Relaxed structures: NaBi

In NaBi, every Na atom was replaced by Li or Cs. Each began in the structure of NaBi, and the atoms and the lattice relaxed within its symmetry.

NaBi (P4/mmm), relaxed in PBE (Quantum ESPRESSO):
{"group": "P4/mmm", "cell": {"a": 3.422, "c": 4.955}, "sites": [["Bi", "1a", 0, 0, 0], ["Na", "1d", 0.5, 0.5, 0.5]]}

NaBi (P4/mmm), relaxed in r2SCAN (GPAW):
{"group": "P4/mmm", "cell": {"a": 3.392, "c": 4.906}, "sites": [["Bi", "1a", 0, 0, 0], ["Na", "1d", 0.5, 0.5, 0.5]]}

LiBi (P4/mmm), relaxed in r2SCAN (GPAW):
{"group": "P4/mmm", "cell": {"a": 3.324, "c": 4.35}, "sites": [["Bi", "1a", 0, 0, 0], ["Li", "1d", 0.5, 0.5, 0.5]]}

CsBi (P4/mmm), unstable to distortion according to a learned potential, relaxed in PBEsol (VASP):
{"group": "P4/mmm", "cell": {"a": 3.528, "c": 6.107}, "sites": [["Bi", "1a", 0, 0, 0], ["Cs", "1d", 0.5, 0.5, 0.5]]}

CsBi (P4/mmm), unstable to distortion according to a learned potential, relaxed in PBE (Quantum ESPRESSO):
{"group": "P4/mmm", "cell": {"a": 3.65, "c": 6.199}, "sites": [["Bi", "1a", 0, 0, 0], ["Cs", "1d", 0.5, 0.5, 0.5]]}

CsBi (P4/mmm), unstable to distortion according to a learned potential, relaxed in r2SCAN (GPAW):
{"group": "P4/mmm", "cell": {"a": 3.623, "c": 6.199}, "sites": [["Bi", "1a", 0, 0, 0], ["Cs", "1d", 0.5, 0.5, 0.5]]}
